Relaxed structures: C16H20S2

Hydrostatic pressure was applied to C16H20S2. The atoms and the lattice relaxed at each pressure.

C16H20S2 (P-1), relaxed in r2SCAN+D3(BJ) (our DFT code):
{"group": "P-1", "cell": {"a": 6.728, "b": 7.354, "c": 7.73, "alpha": 107.58, "beta": 90.32, "gamma": 107.65}, "sites": [["C", "2i", 0.1196, 0.2987, 0.3827], ["C", "2i", 0.1571, 0.8027, 0.335], ["C", "2i", 0.2221, 0.3263, 0.2306], ["C", "2i", 0.2296, 0.3758, 0.5544], ["C", "2i", 0.2741, 0.8413, 0.1751], ["C", "2i", 0.4322, 0.4304, 0.2485], ["C", "2i", 0.4493, 0.4864, 0.5784], ["C", "2i", 0.4956, 0.0396, 0.7622], ["H", "2i", 0.0463, 0.7836, 0.6372], ["H", "2i", 0.1329, 0.2651, 0.0974], ["H", "2i", 0.1627, 0.9446, 0.4371], ["H", "2i", 0.2018, 0.9245, 0.1131], ["H", "2i", 0.2262, 0.7189, 0.3984], ["H", "2i", 0.2579, 0.6978, 0.0706], ["H", "2i", 0.4104, 0.0132, 0.8765], ["H", "2i", 0.4208, 0.1211, 0.7009], ["H", "2i", 0.4786, 0.8936, 0.6618], ["H", "2i", 0.492, 0.5514, 0.8712], ["S", "2i", 0.1124, 0.3444, 0.75]]}

C16H20S2 (P-1), relaxed in vdW-DF3-opt2 (Quantum ESPRESSO):
{"group": "P-1", "cell": {"a": 6.689, "b": 7.268, "c": 7.685, "alpha": 107.65, "beta": 90.69, "gamma": 107.2}, "sites": [["C", "2i", 0.1163, 0.2971, 0.3803], ["C", "2i", 0.1598, 0.8037, 0.3337], ["C", "2i", 0.2195, 0.3238, 0.2267], ["C", "2i", 0.2277, 0.3757, 0.5543], ["C", "2i", 0.2769, 0.842, 0.1725], ["C", "2i", 0.4314, 0.4287, 0.2455], ["C", "2i", 0.449, 0.4867, 0.579], ["C", "2i", 0.4913, 0.0379, 0.7637], ["H", "2i", 0.0525, 0.7864, 0.6403], ["H", "2i", 0.1284, 0.261, 0.0906], ["H", "2i", 0.1646, 0.9494, 0.4377], ["H", "2i", 0.2027, 0.9272, 0.1086], ["H", "2i", 0.2306, 0.7175, 0.3988], ["H", "2i", 0.2608, 0.6947, 0.0657], ["H", "2i", 0.4046, 0.0111, 0.8799], ["H", "2i", 0.4144, 0.1216, 0.701], ["H", "2i", 0.4744, 0.8881, 0.6611], ["H", "2i", 0.4919, 0.5536, 0.8764], ["S", "2i", 0.1116, 0.3462, 0.753]]}

C16H20S2 (P-1), relaxed in r2SCAN+D3(BJ)-ATM (our DFT code):
{"group": "P-1", "cell": {"a": 6.754, "b": 7.382, "c": 7.767, "alpha": 107.52, "beta": 90.13, "gamma": 107.74}, "sites": [["C", "2i", 0.1215, 0.2996, 0.3831], ["C", "2i", 0.156, 0.8019, 0.3355], ["C", "2i", 0.2245, 0.3276, 0.2319], ["C", "2i", 0.2301, 0.3761, 0.554], ["C", "2i", 0.2733, 0.8407, 0.1764], ["C", "2i", 0.4338, 0.4314, 0.2498], ["C", "2i", 0.449, 0.4862, 0.5779], ["C", "2i", 0.4975, 0.0405, 0.7615], ["H", "2i", 0.0438, 0.7823, 0.6366], ["H", "2i", 0.1361, 0.2669, 0.0994], ["H", "2i", 0.1612, 0.9433, 0.4369], ["H", "2i", 0.2015, 0.9234, 0.1144], ["H", "2i", 0.2244, 0.7182, 0.3987], ["H", "2i", 0.2576, 0.6978, 0.0726], ["H", "2i", 0.4123, 0.0139, 0.8753], ["H", "2i", 0.423, 0.1217, 0.7005], ["H", "2i", 0.4809, 0.8951, 0.6616], ["H", "2i", 0.49, 0.5501, 0.8691], ["S", "2i", 0.1124, 0.3446, 0.7487]]}

C16H20S2 (P-1), relaxed in HSE06+D3(BJ) (our DFT code):
{"group": "P-1", "cell": {"a": 6.74, "b": 7.435, "c": 7.75, "alpha": 72.2, "beta": 89.9, "gamma": 71.7}, "sites": [["C", "2i", 0.1202, 0.7013, 0.3837], ["C", "2i", 0.1563, 0.1986, 0.3336], ["C", "2i", 0.2233, 0.6737, 0.2318], ["C", "2i", 0.2294, 0.6242, 0.5543], ["C", "2i", 0.2739, 0.1601, 0.1745], ["C", "2i", 0.4331, 0.5697, 0.2495], ["C", "2i", 0.449, 0.5136, 0.5778], ["C", "2i", 0.496, 0.9586, 0.7644], ["H", "2i", 0.0459, 0.2163, 0.6359], ["H", "2i", 0.1344, 0.7351, 0.0989], ["H", "2i", 0.1627, 0.0577, 0.4356], ["H", "2i", 0.2024, 0.0784, 0.1126], ["H", "2i", 0.2247, 0.2811, 0.3966], ["H", "2i", 0.2569, 0.3025, 0.0698], ["H", "2i", 0.4111, 0.9848, 0.8789], ["H", "2i", 0.4211, 0.8788, 0.7037], ["H", "2i", 0.478, 0.1039, 0.6643], ["H", "2i", 0.4904, 0.4486, 0.8697], ["S", "2i", 0.1125, 0.6551, 0.7498]]}

C16H20S2 (P-1), relaxed in PBEsol+D3(BJ) (SIESTA):
{"group": "P-1", "cell": {"a": 6.557, "b": 7.074, "c": 7.552, "alpha": 107.91, "beta": 91.67, "gamma": 105.67}, "sites": [["C", "2i", 0.1082, 0.2921, 0.375], ["C", "2i", 0.1624, 0.8037, 0.3333], ["C", "2i", 0.2117, 0.317, 0.2171], ["C", "2i", 0.224, 0.3747, 0.5551], ["C", "2i", 0.2791, 0.8429, 0.1698], ["C", "2i", 0.4283, 0.4239, 0.2375], ["C", "2i", 0.449, 0.4879, 0.5811], ["C", "2i", 0.4861, 0.0367, 0.7646], ["H", "2i", 0.065, 0.7937, 0.646], ["H", "2i", 0.1176, 0.2524, 0.0751], ["H", "2i", 0.1654, 0.955, 0.4419], ["H", "2i", 0.2006, 0.9337, 0.1054], ["H", "2i", 0.2385, 0.7145, 0.4011], ["H", "2i", 0.2614, 0.69, 0.057], ["H", "2i", 0.3993, 0.008, 0.8841], ["H", "2i", 0.4031, 0.1251, 0.7019], ["H", "2i", 0.4696, 0.8817, 0.6566], ["H", "2i", 0.4932, 0.5602, 0.8886], ["S", "2i", 0.1101, 0.3472, 0.757]]}

C16H20S2 (P-1), at 1 GPa, relaxed in r2SCAN+D3(BJ) (our DFT code):
{"group": "P-1", "cell": {"a": 6.57, "b": 7.15, "c": 7.553, "alpha": 107.77, "beta": 91.19, "gamma": 106.36}, "sites": [["C", "2i", 0.1138, 0.2948, 0.3783], ["C", "2i", 0.1616, 0.8037, 0.3333], ["C", "2i", 0.2168, 0.3194, 0.2225], ["C", "2i", 0.2266, 0.3759, 0.5548], ["C", "2i", 0.2787, 0.8415, 0.1703], ["C", "2i", 0.4297, 0.4249, 0.2415], ["C", "2i", 0.4492, 0.4878, 0.5802], ["C", "2i", 0.4882, 0.0374, 0.7638], ["H", "2i", 0.0545, 0.7885, 0.6427], ["H", "2i", 0.1257, 0.2546, 0.0854], ["H", "2i", 0.164, 0.9493, 0.437], ["H", "2i", 0.2024, 0.926, 0.1056], ["H", "2i", 0.2353, 0.7193, 0.3997], ["H", "2i", 0.2638, 0.6942, 0.0635], ["H", "2i", 0.4018, 0.0107, 0.8799], ["H", "2i", 0.41, 0.121, 0.7005], ["H", "2i", 0.4734, 0.888, 0.6607], ["H", "2i", 0.4943, 0.5597, 0.8811], ["S", "2i", 0.1105, 0.3479, 0.7552]]}

C16H20S2 (P-1), at 1 GPa, relaxed in rVV10 (our DFT code):
{"group": "P-1", "cell": {"a": 6.572, "b": 7.2, "c": 7.583, "alpha": 107.97, "beta": 91.41, "gamma": 106.76}, "sites": [["C", "2i", 0.1093, 0.2922, 0.3786], ["C", "2i", 0.1665, 0.8057, 0.3303], ["C", "2i", 0.2111, 0.3159, 0.2218], ["C", "2i", 0.2251, 0.3751, 0.5557], ["C", "2i", 0.2831, 0.8421, 0.1663], ["C", "2i", 0.426, 0.4227, 0.2405], ["C", "2i", 0.4497, 0.4881, 0.5808], ["C", "2i", 0.4805, 0.0363, 0.7691], ["H", "2i", 0.0606, 0.7921, 0.6422], ["H", "2i", 0.1178, 0.2495, 0.0841], ["H", "2i", 0.17, 0.9522, 0.4342], ["H", "2i", 0.2065, 0.926, 0.1011], ["H", "2i", 0.2407, 0.7222, 0.3975], ["H", "2i", 0.2661, 0.6937, 0.059], ["H", "2i", 0.3946, 0.0149, 0.8874], ["H", "2i", 0.4019, 0.1173, 0.7025], ["H", "2i", 0.4624, 0.8835, 0.6686], ["H", "2i", 0.4991, 0.5623, 0.883], ["S", "2i", 0.1104, 0.3482, 0.7583]]}

C16H20S2 (P-1), at 1 GPa, relaxed in vdW-DF3-opt2 (Quantum ESPRESSO):
{"group": "P-1", "cell": {"a": 6.545, "b": 7.085, "c": 7.546, "alpha": 107.31, "beta": 91.78, "gamma": 106.28}, "sites": [["C", "2i", 0.1095, 0.2931, 0.378], ["C", "2i", 0.165, 0.8042, 0.3316], ["C", "2i", 0.2123, 0.3162, 0.2212], ["C", "2i", 0.2247, 0.3761, 0.5555], ["C", "2i", 0.2819, 0.8404, 0.1677], ["C", "2i", 0.4274, 0.4226, 0.2403], ["C", "2i", 0.4493, 0.4883, 0.5807], ["C", "2i", 0.4827, 0.0378, 0.7668], ["H", "2i", 0.062, 0.7914, 0.6431], ["H", "2i", 0.1187, 0.2495, 0.0821], ["H", "2i", 0.1674, 0.9535, 0.4349], ["H", "2i", 0.2042, 0.926, 0.0998], ["H", "2i", 0.2406, 0.7192, 0.4015], ["H", "2i", 0.2655, 0.6892, 0.0609], ["H", "2i", 0.3944, 0.0165, 0.8854], ["H", "2i", 0.4041, 0.1205, 0.697], ["H", "2i", 0.466, 0.8826, 0.6673], ["H", "2i", 0.496, 0.5628, 0.8843], ["S", "2i", 0.1099, 0.3503, 0.7578]]}

C16H20S2 (P-1), at 1 GPa, relaxed in r2SCAN+D3(BJ)-ATM (our DFT code):
{"group": "P-1", "cell": {"a": 6.589, "b": 7.177, "c": 7.576, "alpha": 107.75, "beta": 91.07, "gamma": 106.49}, "sites": [["C", "2i", 0.1149, 0.2953, 0.3788], ["C", "2i", 0.1611, 0.8033, 0.3336], ["C", "2i", 0.2179, 0.3201, 0.2235], ["C", "2i", 0.227, 0.376, 0.5547], ["C", "2i", 0.2782, 0.841, 0.1709], ["C", "2i", 0.4304, 0.4254, 0.2425], ["C", "2i", 0.4492, 0.4877, 0.58], ["C", "2i", 0.4891, 0.0382, 0.7638], ["H", "2i", 0.0531, 0.7879, 0.6421], ["H", "2i", 0.1272, 0.2557, 0.0869], ["H", "2i", 0.1638, 0.9485, 0.4369], ["H", "2i", 0.2024, 0.925, 0.1063], ["H", "2i", 0.2342, 0.7192, 0.3998], ["H", "2i", 0.2632, 0.694, 0.0646], ["H", "2i", 0.4029, 0.0121, 0.8798], ["H", "2i", 0.4114, 0.1212, 0.7003], ["H", "2i", 0.4741, 0.889, 0.6614], ["H", "2i", 0.4935, 0.5589, 0.8797], ["S", "2i", 0.1106, 0.3478, 0.7544]]}

C16H20S2 (P-1), at 1 GPa, relaxed in HSE06+D3(BJ) (our DFT code):
{"group": "P-1", "cell": {"a": 6.558, "b": 7.206, "c": 7.563, "alpha": 108.08, "beta": 90.91, "gamma": 106.62}, "sites": [["C", "2i", 0.1142, 0.2948, 0.3789], ["C", "2i", 0.1613, 0.8027, 0.3328], ["C", "2i", 0.2174, 0.3194, 0.2232], ["C", "2i", 0.2265, 0.3757, 0.5546], ["C", "2i", 0.2781, 0.841, 0.1703], ["C", "2i", 0.4301, 0.4248, 0.2424], ["C", "2i", 0.4491, 0.4878, 0.5797], ["C", "2i", 0.4884, 0.0387, 0.7658], ["H", "2i", 0.0545, 0.7886, 0.6419], ["H", "2i", 0.1264, 0.2547, 0.0862], ["H", "2i", 0.1643, 0.9473, 0.4374], ["H", "2i", 0.2017, 0.9252, 0.1072], ["H", "2i", 0.2353, 0.7189, 0.398], ["H", "2i", 0.2622, 0.6948, 0.0622], ["H", "2i", 0.4031, 0.0123, 0.8824], ["H", "2i", 0.4092, 0.1213, 0.7039], ["H", "2i", 0.4725, 0.8899, 0.6621], ["H", "2i", 0.4933, 0.5593, 0.8799], ["S", "2i", 0.1105, 0.3478, 0.7547]]}

C16H20S2 (P-1), at 2 GPa, relaxed in r2SCAN+D3(BJ) (our DFT code):
{"group": "P-1", "cell": {"a": 6.47, "b": 7.019, "c": 7.448, "alpha": 107.81, "beta": 91.88, "gamma": 105.69}, "sites": [["C", "2i", 0.1088, 0.2921, 0.3761], ["C", "2i", 0.1648, 0.8046, 0.3319], ["C", "2i", 0.2114, 0.3148, 0.218], ["C", "2i", 0.2245, 0.376, 0.5554], ["C", "2i", 0.2813, 0.8421, 0.1669], ["C", "2i", 0.4266, 0.4212, 0.2374], ["C", "2i", 0.4495, 0.4886, 0.5814], ["C", "2i", 0.4829, 0.0362, 0.7657], ["H", "2i", 0.0614, 0.792, 0.6453], ["H", "2i", 0.1184, 0.2475, 0.0786], ["H", "2i", 0.1661, 0.9526, 0.4369], ["H", "2i", 0.2028, 0.9284, 0.1014], ["H", "2i", 0.2413, 0.7195, 0.3999], ["H", "2i", 0.2657, 0.6923, 0.0584], ["H", "2i", 0.396, 0.0107, 0.883], ["H", "2i", 0.4033, 0.1215, 0.7007], ["H", "2i", 0.4679, 0.884, 0.6615], ["H", "2i", 0.4978, 0.5651, 0.8872], ["S", "2i", 0.1098, 0.3498, 0.7586]]}

C16H20S2 (P-1), at 2 GPa, relaxed in rVV10 (our DFT code):
{"group": "P-1", "cell": {"a": 6.504, "b": 7.048, "c": 7.484, "alpha": 107.56, "beta": 92.2, "gamma": 106.39}, "sites": [["C", "2i", 0.1055, 0.2887, 0.3764], ["C", "2i", 0.1695, 0.8058, 0.3295], ["C", "2i", 0.2071, 0.3106, 0.2177], ["C", "2i", 0.2234, 0.3747, 0.556], ["C", "2i", 0.2861, 0.8409, 0.1637], ["C", "2i", 0.4238, 0.4188, 0.2369], ["C", "2i", 0.4499, 0.4889, 0.5818], ["C", "2i", 0.4754, 0.0365, 0.7703], ["H", "2i", 0.0659, 0.7968, 0.645], ["H", "2i", 0.1123, 0.2415, 0.078], ["H", "2i", 0.1733, 0.9555, 0.433], ["H", "2i", 0.2084, 0.9261, 0.0958], ["H", "2i", 0.2446, 0.7212, 0.3995], ["H", "2i", 0.2679, 0.6893, 0.0566], ["H", "2i", 0.3888, 0.0174, 0.8897], ["H", "2i", 0.3967, 0.1183, 0.7], ["H", "2i", 0.4564, 0.8802, 0.6711], ["H", "2i", 0.4985, 0.4321, 0.1118], ["S", "2i", 0.1096, 0.3499, 0.7609]]}

C16H20S2 (P-1), at 2 GPa, relaxed in vdW-DF3-opt2 (Quantum ESPRESSO):
{"group": "P-1", "cell": {"a": 6.466, "b": 6.953, "c": 7.438, "alpha": 107.26, "beta": 92.39, "gamma": 105.61}, "sites": [["C", "2i", 0.1063, 0.2902, 0.3753], ["C", "2i", 0.1672, 0.8046, 0.3312], ["C", "2i", 0.2091, 0.3115, 0.2163], ["C", "2i", 0.2232, 0.3761, 0.5557], ["C", "2i", 0.2843, 0.8393, 0.1652], ["C", "2i", 0.4258, 0.419, 0.2361], ["C", "2i", 0.4494, 0.4892, 0.5818], ["C", "2i", 0.4786, 0.0382, 0.7677], ["H", "2i", 0.0665, 0.7954, 0.6465], ["H", "2i", 0.1145, 0.2422, 0.0748], ["H", "2i", 0.1684, 0.9566, 0.4348], ["H", "2i", 0.205, 0.9258, 0.0949], ["H", "2i", 0.2446, 0.719, 0.4035], ["H", "2i", 0.2676, 0.6851, 0.058], ["H", "2i", 0.3889, 0.0206, 0.8878], ["H", "2i", 0.3999, 0.1208, 0.6931], ["H", "2i", 0.462, 0.8792, 0.6696], ["H", "2i", 0.4976, 0.5682, 0.8904], ["S", "2i", 0.1091, 0.3521, 0.7607]]}

C16H20S2 (P-1), at 2 GPa, relaxed in r2SCAN+D3(BJ)-ATM (our DFT code):
{"group": "P-1", "cell": {"a": 6.487, "b": 7.039, "c": 7.466, "alpha": 107.76, "beta": 91.8, "gamma": 105.8}, "sites": [["C", "2i", 0.1098, 0.2926, 0.3766], ["C", "2i", 0.1641, 0.8043, 0.3322], ["C", "2i", 0.2124, 0.3155, 0.2189], ["C", "2i", 0.225, 0.376, 0.5553], ["C", "2i", 0.2807, 0.8416, 0.1675], ["C", "2i", 0.4271, 0.4217, 0.2382], ["C", "2i", 0.4495, 0.4885, 0.5812], ["C", "2i", 0.4839, 0.0367, 0.7653], ["H", "2i", 0.06, 0.7914, 0.6447], ["H", "2i", 0.1197, 0.2485, 0.08], ["H", "2i", 0.1657, 0.9521, 0.4367], ["H", "2i", 0.2027, 0.9274, 0.1017], ["H", "2i", 0.24, 0.7194, 0.4002], ["H", "2i", 0.2652, 0.692, 0.0596], ["H", "2i", 0.397, 0.0115, 0.8825], ["H", "2i", 0.4047, 0.1213, 0.6998], ["H", "2i", 0.469, 0.8848, 0.6619], ["H", "2i", 0.4973, 0.5645, 0.886], ["S", "2i", 0.1101, 0.3495, 0.758]]}

C16H20S2 (P-1), at 2 GPa, relaxed in HSE06+D3(BJ) (our DFT code):
{"group": "P-1", "cell": {"a": 6.455, "b": 7.056, "c": 7.452, "alpha": 107.94, "beta": 91.72, "gamma": 106.05}, "sites": [["C", "2i", 0.1085, 0.2914, 0.3768], ["C", "2i", 0.1651, 0.8038, 0.3313], ["C", "2i", 0.2111, 0.3142, 0.2187], ["C", "2i", 0.2242, 0.3754, 0.5553], ["C", "2i", 0.2813, 0.8424, 0.1669], ["C", "2i", 0.4265, 0.4209, 0.2382], ["C", "2i", 0.4495, 0.4887, 0.581], ["C", "2i", 0.4821, 0.0365, 0.7674], ["H", "2i", 0.0623, 0.7931, 0.6444], ["H", "2i", 0.1178, 0.2469, 0.0794], ["H", "2i", 0.1676, 0.9511, 0.437], ["H", "2i", 0.2029, 0.9288, 0.103], ["H", "2i", 0.2419, 0.7189, 0.398], ["H", "2i", 0.2642, 0.6935, 0.057], ["H", "2i", 0.3964, 0.0101, 0.8852], ["H", "2i", 0.4013, 0.1215, 0.7044], ["H", "2i", 0.4656, 0.885, 0.6622], ["H", "2i", 0.4976, 0.5651, 0.8862], ["S", "2i", 0.1098, 0.3496, 0.7584]]}

C16H20S2 (P-1), at 4 GPa, relaxed in r2SCAN+D3(BJ) (our DFT code):
{"group": "P-1", "cell": {"a": 6.334, "b": 6.853, "c": 7.305, "alpha": 108.33, "beta": 92.52, "gamma": 104.53}, "sites": [["C", "2i", 0.1032, 0.2891, 0.3729], ["C", "2i", 0.1672, 0.8067, 0.3307], ["C", "2i", 0.2053, 0.3099, 0.2116], ["C", "2i", 0.2225, 0.3759, 0.5562], ["C", "2i", 0.2835, 0.8439, 0.1631], ["C", "2i", 0.423, 0.4175, 0.2316], ["C", "2i", 0.45, 0.4893, 0.5831], ["C", "2i", 0.4778, 0.0334, 0.7667], ["H", "2i", 0.069, 0.7961, 0.649], ["H", "2i", 0.1099, 0.2397, 0.0691], ["H", "2i", 0.1662, 0.958, 0.4386], ["H", "2i", 0.2017, 0.9325, 0.0971], ["H", "2i", 0.2476, 0.7201, 0.3997], ["H", "2i", 0.2681, 0.6906, 0.0514], ["H", "2i", 0.3898, 0.0092, 0.8859], ["H", "2i", 0.3961, 0.1206, 0.6999], ["H", "2i", 0.464, 0.8775, 0.6601], ["H", "2i", 0.4979, 0.4294, 0.1041], ["S", "2i", 0.1096, 0.3514, 0.7633]]}

C16H20S2 (P-1), at 4 GPa, relaxed in rVV10 (our DFT code):
{"group": "P-1", "cell": {"a": 6.347, "b": 6.909, "c": 7.351, "alpha": 108.52, "beta": 92.52, "gamma": 104.82}, "sites": [["C", "2i", 0.1001, 0.2881, 0.3734], ["C", "2i", 0.1713, 0.8082, 0.3289], ["C", "2i", 0.2016, 0.3085, 0.2115], ["C", "2i", 0.2212, 0.3754, 0.5567], ["C", "2i", 0.2875, 0.8455, 0.1612], ["C", "2i", 0.4207, 0.4171, 0.2314], ["C", "2i", 0.4502, 0.4894, 0.5834], ["C", "2i", 0.4718, 0.031, 0.7697], ["H", "2i", 0.0733, 0.7975, 0.6484], ["H", "2i", 0.1048, 0.2377, 0.0689], ["H", "2i", 0.1709, 0.9597, 0.4371], ["H", "2i", 0.2053, 0.9338, 0.0953], ["H", "2i", 0.2523, 0.7223, 0.3979], ["H", "2i", 0.271, 0.692, 0.0486], ["H", "2i", 0.3846, 0.0076, 0.8898], ["H", "2i", 0.3888, 0.1178, 0.7037], ["H", "2i", 0.4559, 0.8742, 0.6628], ["H", "2i", 0.4949, 0.4295, 0.1035], ["S", "2i", 0.1088, 0.3515, 0.7652]]}

C16H20S2 (P-1), at 4 GPa, relaxed in vdW-DF3-opt2 (Quantum ESPRESSO):
{"group": "P-1", "cell": {"a": 6.31, "b": 6.809, "c": 7.301, "alpha": 108.07, "beta": 92.84, "gamma": 104.0}, "sites": [["C", "2i", 0.1008, 0.2892, 0.3727], ["C", "2i", 0.1682, 0.8063, 0.3302], ["C", "2i", 0.2033, 0.3088, 0.2103], ["C", "2i", 0.2213, 0.3769, 0.5568], ["C", "2i", 0.2852, 0.8443, 0.1627], ["C", "2i", 0.4223, 0.4167, 0.2305], ["C", "2i", 0.4498, 0.4897, 0.5834], ["C", "2i", 0.4756, 0.0322, 0.7657], ["H", "2i", 0.074, 0.7967, 0.6496], ["H", "2i", 0.1067, 0.2371, 0.0657], ["H", "2i", 0.1648, 0.9601, 0.4385], ["H", "2i", 0.2012, 0.9345, 0.0947], ["H", "2i", 0.2514, 0.7185, 0.4012], ["H", "2i", 0.2709, 0.6884, 0.0498], ["H", "2i", 0.3853, 0.0072, 0.8857], ["H", "2i", 0.3919, 0.1213, 0.6972], ["H", "2i", 0.4633, 0.8738, 0.6581], ["H", "2i", 0.4982, 0.4279, 0.1011], ["S", "2i", 0.1095, 0.3541, 0.7656]]}

C16H20S2 (P-1), at 4 GPa, relaxed in r2SCAN+D3(BJ)-ATM (our DFT code):
{"group": "P-1", "cell": {"a": 6.347, "b": 6.873, "c": 7.317, "alpha": 108.21, "beta": 92.51, "gamma": 104.57}, "sites": [["C", "2i", 0.1042, 0.2896, 0.3733], ["C", "2i", 0.1664, 0.806, 0.3308], ["C", "2i", 0.2062, 0.3105, 0.2123], ["C", "2i", 0.2229, 0.376, 0.5561], ["C", "2i", 0.2828, 0.8435, 0.1636], ["C", "2i", 0.4235, 0.4179, 0.2322], ["C", "2i", 0.45, 0.4892, 0.5829], ["C", "2i", 0.479, 0.034, 0.7661], ["H", "2i", 0.0678, 0.7955, 0.6486], ["H", "2i", 0.1112, 0.2404, 0.0701], ["H", "2i", 0.1653, 0.9566, 0.4383], ["H", "2i", 0.2012, 0.9316, 0.0974], ["H", "2i", 0.2467, 0.7198, 0.4], ["H", "2i", 0.2677, 0.6907, 0.0523], ["H", "2i", 0.3908, 0.0095, 0.885], ["H", "2i", 0.3974, 0.1208, 0.6991], ["H", "2i", 0.4654, 0.8786, 0.6598], ["H", "2i", 0.4985, 0.4299, 0.105], ["S", "2i", 0.11, 0.3515, 0.7628]]}

C16H20S2 (P-1), at 4 GPa, relaxed in HSE06+D3(BJ) (our DFT code):
{"group": "P-1", "cell": {"a": 6.316, "b": 6.858, "c": 7.303, "alpha": 108.24, "beta": 92.45, "gamma": 104.79}, "sites": [["C", "2i", 0.1026, 0.2889, 0.3734], ["C", "2i", 0.1683, 0.8063, 0.3306], ["C", "2i", 0.2052, 0.3097, 0.2122], ["C", "2i", 0.2217, 0.3755, 0.5561], ["C", "2i", 0.2847, 0.8438, 0.1635], ["C", "2i", 0.4231, 0.4176, 0.2323], ["C", "2i", 0.4498, 0.4895, 0.5828], ["C", "2i", 0.4762, 0.0334, 0.7676], ["H", "2i", 0.0703, 0.7965, 0.6483], ["H", "2i", 0.1098, 0.2396, 0.0698], ["H", "2i", 0.1677, 0.9574, 0.438], ["H", "2i", 0.203, 0.9323, 0.0976], ["H", "2i", 0.2489, 0.7199, 0.3994], ["H", "2i", 0.2688, 0.6907, 0.0518], ["H", "2i", 0.3884, 0.009, 0.887], ["H", "2i", 0.3938, 0.1202, 0.701], ["H", "2i", 0.462, 0.8775, 0.6614], ["H", "2i", 0.4987, 0.4299, 0.1051], ["S", "2i", 0.1085, 0.3512, 0.7628]]}

C16H20S2 (P-1), at 4 GPa, relaxed in PBEsol+D3(BJ) (SIESTA):
{"group": "P-1", "cell": {"a": 6.218, "b": 6.673, "c": 7.227, "alpha": 108.54, "beta": 93.16, "gamma": 103.36}, "sites": [["C", "2i", 0.0911, 0.2861, 0.3699], ["C", "2i", 0.172, 0.809, 0.3296], ["C", "2i", 0.1945, 0.3046, 0.2041], ["C", "2i", 0.2165, 0.3766, 0.5583], ["C", "2i", 0.2888, 0.8483, 0.1604], ["C", "2i", 0.4187, 0.4143, 0.2247], ["C", "2i", 0.4498, 0.4904, 0.5852], ["C", "2i", 0.4684, 0.0281, 0.7693], ["H", "2i", 0.0886, 0.8019, 0.6515], ["H", "2i", 0.0947, 0.2313, 0.0549], ["H", "2i", 0.1662, 0.968, 0.4418], ["H", "2i", 0.2019, 0.9448, 0.0942], ["H", "2i", 0.2598, 0.7195, 0.4029], ["H", "2i", 0.271, 0.6872, 0.0411], ["H", "2i", 0.379, 0.1218, 0.7032], ["H", "2i", 0.3797, 0.0013, 0.8933], ["H", "2i", 0.4543, 0.8643, 0.6565], ["H", "2i", 0.4961, 0.424, 0.0915], ["S", "2i", 0.1058, 0.3552, 0.7695]]}
